Crystal record: Sn7Ge3Si6 (Pm)

The starting structure is that of Si (P6_3/mmc), with 7/16 of the Si replaced by Sn and 3/16 of the Si replaced by Ge in one ordered arrangement.

Method
r2SCAN: meta-GGA DFT (VASP), gave the structure
PBEsol: plane-wave DFT (VASP), relaxed for itself
PET-MAD-S 1.6: machine-learned potential, relaxed for itself

Computing times, on virtual CPUs of a shared Intel Xeon server
Method | k-points | One run
r2SCAN (VASP) | 4×7×2 | not given
r2SCAN (GPAW) | 4×7×2 | 5 min on 8 CPUs
PBEsol (VASP) | 4×7×2 | not given
r2SCAN+SOC (VASP) | 4×7×2 | not given
PET-MAD-S 1.6 | n/a | under 1 s on 1 CPU
One run is the wall time to compute the 16-atom cell from scratch, at fixed geometry with those k-points, plus any analysis of its bands, orbitals and charges, which differs between methods.

The density of states is a broadened average over interpolated bands, and can be 20% or more from the value at the Fermi level itself.

Structure
The crystal is monoclinic (Pm). Its primitive cell in POSCAR format:
Sn7Ge3Si6
1.0
-0.0244 7.3344 0
0 0 4.1784
13.9464 -0.0005 0
Si Ge Sn
6 3 7
Direct
0.8537 0 0.455
0.8453 0 0.285
0.1702 0 0.6995
0.3165 0.5 0.4615
0.1678 0 0.2375
0.3222 0.5 0.2904
0.6638 0.5 0.24
0.327 0.5 0.9707
0.1669 0 0.5216
0.8391 0 0.9727
0.6613 0.5 0.7055
0.8564 0 0.7753
0.6663 0.5 0.5074
0.6482 0.5 0.0488
0.3153 0.5 0.7783
0.1801 0 0.0507

Properties
Formation energy (eV/atom): r2SCAN gives 0.176, PBEsol gives 0.153, PET-MAD-S 1.6 gives 0.168
Volume per atom (Å³): r2SCAN gives 26.71, PBEsol gives 26.40, PET-MAD-S 1.6 gives 26.90
Bulk modulus (GPa): PET-MAD-S 1.6 gives 56
Density of states within 0.4 eV of E_F (states/eV per atom): r2SCAN gives 0.13, PBEsol gives 0.17

It has no band gap in r2SCAN. The tight-binding model GFN1-xTB has no result, as it failed a test of convergence.

Stability
At 0 K, PET-MAD-S 1.6 finds no imaginary vibration in a supercell of 32 atoms. In r2SCAN it is unstable against its elements.